Relaxed structures: TiNiSi

A uniaxial stress strained TiNiSi along [001]. Positive strain is tensile. Indices refer to the conventional cell of the ordered crystal (F-43m). The atoms and the rest of the lattice relaxed, so that the only stress is the imposed one.

TiNiSi (F-43m), -1.2% uniaxial strain along [001], relaxed in PBEsol (VASP):
{"group": "I-4m2", "cell": {"a": 3.913, "c": 5.449}, "sites": [["Ni", "2a", 0, 0, 0], ["Si", "2d", 0, 0.5, 0.75], ["Ti", "2c", 0, 0.5, 0.25]]}

TiNiSi (F-43m), -1.2% uniaxial strain along [001], relaxed in LDA (Quantum ESPRESSO) (doubtful):
{"group": "I-4m2", "cell": {"a": 3.881, "c": 5.403}, "sites": [["Ni", "2a", 0, 0, 0], ["Si", "2d", 0, 0.5, 0.75], ["Ti", "2c", 0, 0.5, 0.25]]}

TiNiSi (F-43m), +1.2% uniaxial strain along [001], relaxed in PBEsol (VASP):
{"group": "I-4m2", "cell": {"a": 3.887, "c": 5.581}, "sites": [["Ni", "2a", 0, 0, 0], ["Si", "2d", 0, 0.5, 0.75], ["Ti", "2c", 0, 0.5, 0.25]]}

TiNiSi (F-43m), +1.2% uniaxial strain along [001], relaxed in LDA (Quantum ESPRESSO) (doubtful):
{"group": "I-4m2", "cell": {"a": 3.855, "c": 5.535}, "sites": [["Ni", "2a", 0, 0, 0], ["Si", "2d", 0, 0.5, 0.75], ["Ti", "2c", 0, 0.5, 0.25]]}

TiNiSi (F-43m), +2.4% uniaxial strain along [001], relaxed in PBEsol (VASP):
{"group": "I-4m2", "cell": {"a": 3.874, "c": 5.648}, "sites": [["Ni", "2a", 0, 0, 0], ["Si", "2d", 0, 0.5, 0.75], ["Ti", "2c", 0, 0.5, 0.25]]}

TiNiSi (F-43m), +2.4% uniaxial strain along [001], relaxed in LDA (Quantum ESPRESSO) (doubtful):
{"group": "I-4m2", "cell": {"a": 3.842, "c": 5.6}, "sites": [["Ni", "2a", 0, 0, 0], ["Si", "2d", 0, 0.5, 0.75], ["Ti", "2c", 0, 0.5, 0.25]]}

TiNiSi (F-43m), +2.4% uniaxial strain along [001], other dimensions held, relaxed in PBEsol (VASP):
{"group": "I-4m2", "cell": {"a": 3.9, "c": 5.648}, "sites": [["Ni", "2a", 0, 0, 0], ["Si", "2d", 0, 0.5, 0.75], ["Ti", "2c", 0, 0.5, 0.25]]}

TiNiSi (F-43m), +2.4% uniaxial strain along [001], other dimensions held, relaxed in LDA (Quantum ESPRESSO) (doubtful):
{"group": "I-4m2", "cell": {"a": 3.867, "c": 5.6}, "sites": [["Ni", "2a", 0, 0, 0], ["Si", "2d", 0, 0.5, 0.75], ["Ti", "2c", 0, 0.5, 0.25]]}
